La2Zn6SnGe2 (Amm2)

La2Zn6SnGe2 was derived from La2Zn6Ge3 (P-62m) by replacing 33.3% of the Ge by Sn in an ordered pattern.

Method
r2SCAN: meta-GGA DFT (VASP), gave the structure
PBEsol: plane-wave DFT (VASP), relaxed for itself
PET-OMat-S: machine-learned potential, relaxed for itself
LDA: plane-wave DFT (GPAW), at the r2SCAN geometry

Computing times, on virtual CPUs of a shared Intel Xeon server
Method | k-points | One run
r2SCAN (VASP) | 5×5×8 | not given
r2SCAN (GPAW) | 5×5×8 | 51 min on 8 CPUs
PBEsol (VASP) | 5×5×8 | not given
LDA (GPAW) | 5×5×8 | 16 min on 8 CPUs
LAK (VASP) | 5×5×8 | not given
PET-OMat-S | n/a | under 1 s on 1 CPU
One run is the wall time to compute the 11-atom cell from scratch, at fixed geometry with those k-points, plus any analysis of its bands, orbitals and charges, which differs between methods.

The density of states is a broadened average over interpolated bands, and can be 20% or more from the value at the Fermi level itself.

Structure
The crystal is orthorhombic, Amm2 (No. 38), with a = 4.205 Å, b = 13.467 Å, c = 7.802 Å. Its sites are Zn 2b (1/2, 0, 0.724), 4e (1/2, 0.1484, 0.140), 2a (0, 0, 0.176), 4d (0, 0.4071, 0.401); Sn 2b (1/2, 0, 0.381); Ge 4e (1/2, 0.3114, 0.313); La 4d (0, 0.3283, 0.005).

Properties
Method | Formation energy (eV/atom) | Volume per atom (Å³) | Bulk modulus (GPa) | Density of states within 0.4 eV of E_F (states/eV per atom)
r2SCAN | −0.471 | 20.08 | n/a | 0.17
PBEsol | −0.435 | 19.51 | n/a | 0.20
PET-OMat-S | −0.419 | 20.63 | 66 | n/a
LDA | n/a | n/a | n/a | 0.22

It has no band gap in r2SCAN. Local-orbital vdW-DF2 in the program SIESTA disagrees on the volume per atom, giving 22.52 Å³.

Stability
At 0 K, PET-OMat-S finds no imaginary vibration in a supercell of 22 atoms. Its r2SCAN energy of mixing from La2Zn6Ge3 and La2Zn6Sn3 in the P-62m structure is +9 meV/atom.